Relaxed structures: Cs2SnCl6

One point defect at a time was put into Cs2SnCl6: Cl vacancy; Sn vacancy; H interstitial. The perfect cell has 36 atoms. Its lattice was held, and the atoms relaxed.

Cs2SnCl6 (Fm-3m), relaxed in LDA (VASP):
{"group": "Fm-3m", "cell": {"a": 10.008}, "sites": [["Cl", "24e", 0, 0, 0.2435], ["Cs", "8c", 0.25, 0.25, 0.25], ["Sn", "4a", 0, 0, 0]]}

A neutral Cl vacancy in Cs2SnCl6 (Fm-3m), 36-atom cell, spin-polarized, relaxed in LDA (VASP):
{"group": "P4mm", "cell": {"a": 10.008, "c": 10.008}, "sites": [["Cl", "1a", 0, 0, 0.2428], ["Cl", "1a", 0, 0, 0.7536], ["Cl", "1b", 0.5, 0.5, 0.7501], ["Cl", "2c", 0, 0.5, 0.256], ["Cl", "2c", 0, 0.5, 0.7422], ["Cl", "4e", 0, 0.2436, 0.9988], ["Cl", "4e", 0, 0.2561, 0.5005], ["Cl", "4f", 0.2449, 0.5, 0.4973], ["Cl", "4f", 0.248, 0.5, 0.0089], ["Cs", "4d", 0.2454, 0.2454, 0.2489], ["Cs", "4d", 0.2507, 0.2507, 0.7522], ["Sn", "1a", 0, 0, 0.9973], ["Sn", "1b", 0.5, 0.5, 0.9922], ["Sn", "2c", 0, 0.5, 0.4989]]}

A neutral Sn vacancy in Cs2SnCl6 (Fm-3m), 36-atom cell, spin-polarized, relaxed in LDA (VASP):
{"group": "C2/m", "cell": {"a": 14.153, "b": 14.153, "c": 10.008, "beta": 90.0}, "sites": [["Cl", "4i", 0.006, 0.5, 0.2563], ["Cl", "4i", 0.0455, 0, 0.355], ["Cl", "8j", 0.1212, 0.3779, 0.5028], ["Cl", "8j", 0.1267, 0.3697, 0.0046], ["Cl", "8j", 0.129, 0.1261, 0.0041], ["Cl", "8j", 0.1302, 0.1282, 0.4897], ["Cl", "8j", 0.2457, 0.2487, 0.757], ["Cs", "4i", 0.2363, 0.5, 0.7549], ["Cs", "4i", 0.2442, 0, 0.74], ["Cs", "8j", 0.0018, 0.2466, 0.2552], ["Sn", "2d", 0, 0.5, 0.5], ["Sn", "4e", 0.25, 0.25, 0]]}

A neutral H interstitial in Cs2SnCl6 (Fm-3m), 36-atom cell, relaxed in LDA (VASP):
37
Lattice="7.0764 0 7.0764 -7.0764 0 7.0764 0 -10.0076 0" pbc="T T T"
Cl -1.684 0 1.698
Cl -1.704 -5.004 1.836
Cs 0.072 -7.596 3.465
Cl 3.548 -7.518 3.547
Sn -3.474 -5.004 3.492
Cl 3.548 -2.49 3.547
Cs 0.072 -2.412 3.465
Cl -3.437 -7.439 3.554
Cl -3.437 -2.568 3.554
Cl -5.122 -5.004 5.283
Cl -1.688 -5.004 5.343
Cl -5.29 0 5.312
Cl -1.682 0 5.348
H 0.125 -5.004 5.422
Cl 5.248 -5.004 5.361
Cl 1.77 0 5.36
Cl 1.522 -5.004 5.468
Cl -7.028 -7.566 7.05
Cl -7.028 -2.442 7.05
Sn -7.026 0 7.033
Cl 0.04 -7.57 7.086
Cs -3.499 -7.533 7.099
Cs 3.598 -7.543 7.068
Cs -3.499 -2.475 7.099
Cs 3.598 -2.465 7.068
Cl 0.04 -2.438 7.086
Sn 0.041 0 7.086
Cl -5.309 -5.004 8.817
Cl -1.659 -5.004 8.789
Cl -5.298 0 8.767
Cl -1.68 0 8.811
Cl 1.772 0 8.815
Cl 1.874 -5.004 8.872
Sn -3.422 -5.004 10.474
Cs 0.031 -7.495 10.629
Cs 0.031 -2.513 10.629
Cl -1.682 0 12.396
